Monoclinic Mg4Pd5Au4 from first principles

The starting structure is a calculated one from the Alexandria database (agm005715923).

Our DFT code relaxed the cell in r2SCAN, with our DFT code's soft PAW datasets, plane waves to 500 eV, Gaussian smearing of 0.1 eV. A copy was also relaxed with PBEsol (our DFT code), the machine-learned potential PET-OMAD-S and the hybrid HSE06 (our DFT code).

Computing times, on virtual CPUs of a shared AMD EPYC server
Method | k-points | One run
r2SCAN (our DFT code) | 9×5×5 | 79 s on 4 CPUs
r2SCAN (VASP) | 9×5×5 | not given
PBEsol (our DFT code) | 9×5×5 | 79 s on 2 CPUs
TM (VASP) | 9×5×5 | not given
r2SCAN+rVV10 (our DFT code) | 9×5×5 | 93 s on 6 CPUs
HSE06 (our DFT code) | 9×5×5 | 93 s on 12 CPUs
PET-OMAD-S | n/a | under 1 s on 1 CPU
One run is the wall time to compute the 13-atom cell from scratch, at fixed geometry with those k-points, plus any analysis of its bands, orbitals and charges, which differs between methods.

The relaxed crystal lies within 0.1 Å of the higher symmetry I4/m. In a test of crystals so near a higher symmetry, about one in twenty had stopped over 1 meV per atom short of its minimum. HSE06 tends to make a metal's bands too wide and its moments too large, so a GGA is often nearer to measurement. The density of states is a broadened average over interpolated bands, and can be 20% or more from the value at the Fermi level itself. The k-mesh alone can make changes of about 3% in the density of states, so its trend here is hardly resolved.

The crystal is monoclinic (C2/m). Its primitive cell in extended XYZ format, in Å:
13
Lattice="0 0 -4.0582 5.0793 -5.0909 2.0291 -5.0839 -5.0955 2.0291" pbc="T T T"
Mg -2.805 -3.715 -2.029
Mg 2.8 -6.471 2.029
Mg 1.374 -2.283 0
Mg -1.379 -7.903 0
Pd 0 0 0
Pd -0.527 -1.926 -2.029
Pd 0.523 -8.26 2.029
Pd 3.157 -4.564 0
Pd -3.162 -5.622 0
Au 1.207 -4.172 -2.029
Au -1.212 -6.014 2.029
Au 0.916 -6.305 0
Au -0.921 -3.882 0

At 0 K, PBEsol finds no imaginary vibration at the zone centre.

Method | Formation energy (eV/atom) | Bulk modulus (GPa) | Density of states within 0.4 eV of E_F (states/eV per atom) | Shear modulus (GPa)
r2SCAN | −0.538 | n/a | 0.33 | n/a
PBEsol | −0.523 | 131 | 0.35 | 44
PET-OMAD-S | −0.525 | 126 | n/a | 44
HSE06 | −0.619 | n/a | 0.28 | n/a